Crystal record: FeRuZn6 (Cmcm)

This crystal was modelled from RuZn3 (I4/mmm) by replacing 50% of the Ru by Fe in an ordered pattern.

Method
PBEsol: plane-wave DFT, gave the structure
HSE06: hybrid DFT, at the PBEsol geometry
PET-OMat-S: machine-learned potential, relaxed for itself

Computing times, on virtual CPUs of a shared AMD EPYC server
Method | k-points | One run
PBEsol | 6×6×6 | 98 s on 2 CPUs
r2SCAN | 6×6×6 | 1.6 min on 2 CPUs
HSE06 | 6×6×6 | 2.5 min on 16 CPUs
HSE12s | 6×6×6 | 3.1 min on 16 CPUs
PET-OMat-S | n/a | under 1 s on 1 CPU
PBEsol+DMFT (w2dynamics) | 6×8×8 | not given
One run is the wall time to compute the 16-atom cell from scratch, at fixed geometry with those k-points, plus any analysis of its bands, orbitals and charges, which differs between methods. DMFT's k-points and times are for primitive cells, which can have fewer atoms, and one run covers its bands and all the iterations of its loop.

HSE06 tends to make a metal's bands too wide and its moments too large, so a GGA is often nearer to measurement. Bulk FeRuZn6 was computed with parallel spins. At its relaxed geometry under PBEsol, one antiparallel start ends about 25 meV per magnetic atom lower, so the moment, gap and stability given are not the ground state's.

Properties
Property | Method and value
Formation energy (eV/atom) | PBEsol gives −0.077, PET-OMat-S gives −0.076
Spin moment per atom (μB) | PBEsol gives 0.24, HSE06 gives 0.26
Volume per atom (Å³) | PBEsol gives 13.01, PET-OMat-S gives 13.79
Bulk modulus (GPa) | PET-OMat-S gives 123

It has no band gap in PBEsol, and the states at the Fermi level are mainly Fe d and Ru d. It has none in HSE06 or HSE12s either. Dynamical mean-field theory (PBEsol+DMFT in w2dynamics; U = 6.6 eV and J = 0.82 eV on Fe d; U = 4.7 eV and J = 0.62 eV on Ru d) describes the paramagnet at 600 K. Such results depend on U and J. The paramagnet is a bad metal, in which d electrons of Fe scatter too strongly to form quasiparticles, so it has no mass enhancement. It has unscreened d moments of up to 1.8 μB.

Stability
At 0 K, PET-OMat-S finds no imaginary vibration in a supercell of 64 atoms. Its PBEsol energy of mixing from RuZn3 and FeZn3 in the I4/mmm structure is −9 meV/atom.

Structure
The crystal is orthorhombic (Cmcm). Its primitive cell in POSCAR format:
FeRuZn6
1.0
3.6875 3.6875 0
3.6817 -3.6817 0
1.8437 1.8437 -7.6675
Zn Fe Ru
12 2 2
Direct
0.75 0.25 0
0.25 0.75 0
0.75 0.75 0
0.25 0.25 0
0.0011 0.25 0.5
0.4989 0.75 0.5
0.4989 0.25 0.5
0.0011 0.75 0.5
0.371 0 0.2579
0.8718 0.5 0.2563
0.129 0.5 0.7421
0.6282 0 0.7437
0.1199 0 0.7601
0.3801 0.5 0.2399
0.618 0.5 0.764
0.882 0 0.236